Relaxed structures: NaPdPS4

One point defect at a time was put into NaPdPS4: S vacancy; P-on-S antisite; Pd interstitial. The perfect cell has 28 atoms. Its lattice was held, and the atoms relaxed.

NaPdPS4 (Fmmm), relaxed in r2SCAN (VASP):
{"group": "Fmmm", "cell": {"a": 10.361, "b": 10.361, "c": 12.348}, "sites": [["Na", "8f", 0.25, 0.25, 0.25], ["P", "8i", 0, 0, 0.25], ["Pd", "4a", 0, 0, 0], ["Pd", "4b", 0, 0, 0.5], ["S", "16m", 0, 0.1498, 0.3583], ["S", "16n", 0.1498, 0, 0.1418]]}

NaPdPS4 (Fmmm), relaxed in PBEsol (Quantum ESPRESSO):
{"group": "Fmmm", "cell": {"a": 10.256, "b": 10.256, "c": 12.313}, "sites": [["Na", "8f", 0.25, 0.25, 0.25], ["P", "8i", 0, 0, 0.2499], ["Pd", "4a", 0, 0, 0], ["Pd", "4b", 0, 0, 0.5], ["S", "16m", 0, 0.1515, 0.3595], ["S", "16n", 0.1515, 0, 0.1404]]}

A neutral S vacancy in NaPdPS4 (Fmmm), 28-atom cell, relaxed in r2SCAN (VASP):
27
Lattice="-3.6631 3.6631 -6.1739 3.6631 -3.6631 -6.1739 -7.3262 -7.3262 0" pbc="T T T"
S -4.64 -6.149 -10.672
S -2.665 -1.199 -10.567
Na -7.301 -7.296 -9.258
P 0.041 -3.622 -9.23
P -3.728 -0.065 -9.235
Na -3.574 -3.703 -8.972
S -6.227 -4.695 -8.142
S -4.722 -8.385 -7.969
S -1.031 -2.501 -7.887
S -4.814 -1.151 -7.882
S -2.612 1.051 -7.926
S -2.583 -6.246 -7.77
Pd -7.245 -3.582 -6.339
Pd -0.02 -3.683 -6.141
Pd -3.686 -0.023 -6.145
Pd -3.771 -7.434 -6.04
S -4.962 -8.625 -4.458
S -6.149 -4.64 -4.498
S -1.199 -2.665 -4.393
S -2.553 1.11 -4.439
S -4.745 -1.082 -4.342
P -3.702 -7.365 -3.452
Na -7.296 -7.301 -3.084
P -7.257 -3.594 -3.108
Na -3.703 -3.574 -2.798
S -4.695 -6.227 -1.968
S -2.501 -1.031 -1.713

A neutral S vacancy in NaPdPS4 (Fmmm), 28-atom cell, relaxed in PBEsol (Quantum ESPRESSO):
27
Lattice="-3.6262 3.6262 -6.1567 3.6262 -3.6262 -6.1567 -7.2523 -7.2523 0" pbc="T T T"
S -4.598 -6.078 -10.695
S -2.616 -1.188 -10.518
Na -7.228 -7.218 -9.224
P 0.046 -3.58 -9.171
P -3.679 -0.053 -9.172
Na -3.529 -3.659 -8.97
S -6.15 -4.64 -8.165
S -4.7 -8.326 -7.961
S -2.559 1.067 -7.855
S -1.03 -2.462 -7.816
S -4.764 -1.138 -7.805
S -2.574 -6.2 -7.728
Pd -7.165 -3.539 -6.366
Pd -0.015 -3.642 -6.09
Pd -3.638 -0.012 -6.095
Pd -3.764 -7.39 -6.039
S -4.967 -8.593 -4.468
S -6.078 -4.598 -4.539
S -1.188 -2.616 -4.362
S -2.508 1.118 -4.408
S -4.703 -1.076 -4.318
P -3.678 -7.304 -3.518
Na -7.218 -7.228 -3.067
P -7.192 -3.566 -3.127
Na -3.659 -3.529 -2.813
S -4.64 -6.15 -2.009
S -2.462 -1.03 -1.659

A neutral P-on-S antisite in NaPdPS4 (Fmmm), 28-atom cell, spin-polarized, relaxed in r2SCAN (VASP):
28
Lattice="-3.6631 3.6631 -6.1739 3.6631 -3.6631 -6.1739 -7.3262 -7.3262 0" pbc="T T T"
S -4.727 -6.187 -10.572
S -2.58 -1.116 -10.628
Na -7.322 -7.328 -9.302
P -3.652 -7.315 -9.233
P -7.347 -3.684 -9.222
Na -3.596 -3.677 -9.107
S -4.79 -8.453 -7.985
S -1.068 -2.539 -7.951
S -4.784 -1.121 -7.958
S -2.587 1.076 -7.955
S -2.552 -6.215 -7.899
S -6.254 -4.794 -7.884
Pd 0.006 -3.657 -6.202
Pd -3.682 -0.019 -6.205
Pd -3.672 -7.336 -6.143
Pd -7.307 -3.644 -6.142
P -2.57 -6.233 -4.513
S -1.116 -2.58 -4.454
S -2.567 1.096 -4.484
S -4.771 -8.434 -4.411
S -6.187 -4.727 -4.398
S -4.762 -1.098 -4.43
Na -7.328 -7.322 -3.128
P -0.018 -3.682 -3.121
P -3.649 0.014 -3.122
Na -3.677 -3.596 -2.933
S -2.539 -1.068 -1.777
S -4.794 -6.254 -1.711

A neutral P-on-S antisite in NaPdPS4 (Fmmm), 28-atom cell, spin-polarized, relaxed in PBEsol (Quantum ESPRESSO):
28
Lattice="-3.6262 3.6262 -6.1567 3.6262 -3.6262 -6.1567 -7.2523 -7.2523 0" pbc="T T T"
S -4.691 -6.111 -10.55
S -2.554 -1.128 -10.618
Na 0.007 -0.007 -9.28
P -3.61 -7.236 -9.201
P -7.261 -3.635 -9.199
Na -3.565 -3.65 -9.096
S -4.749 -8.375 -7.937
S -2.508 -6.134 -7.857
S -1.067 -2.499 -7.916
S -4.752 -1.126 -7.917
S -2.553 1.073 -7.927
S -6.183 -4.757 -7.84
Pd 0.002 -3.624 -6.188
Pd -3.645 -0.019 -6.191
Pd -3.632 -7.258 -6.126
Pd -7.234 -3.608 -6.118
P -2.518 -6.144 -4.501
S -1.128 -2.554 -4.461
S -2.527 1.099 -4.489
S -4.728 -8.354 -4.41
S -6.111 -4.691 -4.394
S -4.725 -1.098 -4.436
P -0.027 -3.653 -3.115
P -3.61 0.016 -3.116
Na -0.007 0.007 -3.123
Na -3.65 -3.565 -2.939
S -2.499 -1.067 -1.759
S -4.757 -6.183 -1.683

A neutral Pd interstitial in NaPdPS4 (Fmmm), 28-atom cell, relaxed in r2SCAN (VASP):
29
Lattice="-3.6631 3.6631 -6.1739 3.6631 -3.6631 -6.1739 -7.3262 -7.3262 0" pbc="T T T"
S -4.693 -6.312 -10.541
S -2.634 -1.014 -10.541
Na -3.663 -3.663 -9.417
Na 0 0 -9.251
P -0.126 -3.728 -9.24
P -7.201 -3.598 -9.24
S -4.736 -8.494 -7.879
S -2.336 -6.489 -7.934
S -6.124 -4.752 -7.929
S -1.202 -2.574 -7.929
S -4.99 -0.838 -7.934
S -2.59 1.167 -7.879
Pd -3.564 -7.405 -6.164
Pd -7.254 -3.704 -6.168
Pd -0.072 -3.622 -6.168
Pd -3.762 0.079 -6.164
Na -3.663 -3.663 -4.754
S -2.413 -6.26 -4.468
S -4.913 -1.066 -4.468
S -6.271 -4.967 -4.442
S -1.055 -2.359 -4.442
S -4.719 -8.351 -4.331
S -2.607 1.025 -4.331
P -7.267 -3.809 -3.075
P -0.059 -3.517 -3.075
Na 0 0 -2.979
Pd -3.663 -3.663 -1.81
S -4.491 -6.033 -1.702
S -2.835 -1.293 -1.702

A neutral Pd interstitial in NaPdPS4 (Fmmm), 28-atom cell, relaxed in PBEsol (Quantum ESPRESSO):
29
Lattice="-3.6262 3.6262 -6.1567 3.6262 -3.6262 -6.1567 -7.2523 -7.2523 0" pbc="T T T"
S -4.657 -6.227 -10.526
S -2.595 -1.026 -10.526
Na -3.626 -3.626 -9.359
P -0.127 -3.702 -9.216
P -7.126 -3.551 -9.216
Na 0 0 -9.22
S -2.283 -6.42 -7.9
S -6.059 -4.717 -7.894
S -1.194 -2.535 -7.894
S -4.97 -0.832 -7.9
S -4.711 -8.405 -7.841
S -2.542 1.152 -7.841
Pd -7.178 -3.655 -6.151
Pd -0.075 -3.597 -6.151
Pd -3.528 -7.322 -6.148
Pd -3.724 0.069 -6.148
Na -3.626 -3.626 -4.792
S -2.366 -6.184 -4.471
S -4.887 -1.068 -4.471
S -6.208 -4.936 -4.447
S -1.044 -2.316 -4.447
S -4.692 -8.26 -4.333
S -2.56 1.007 -4.333
P -7.196 -3.769 -3.07
P -0.057 -3.484 -3.07
Na 0 0 -2.933
Pd -3.626 -3.626 -1.806
S -4.443 -5.931 -1.679
S -2.809 -1.321 -1.679
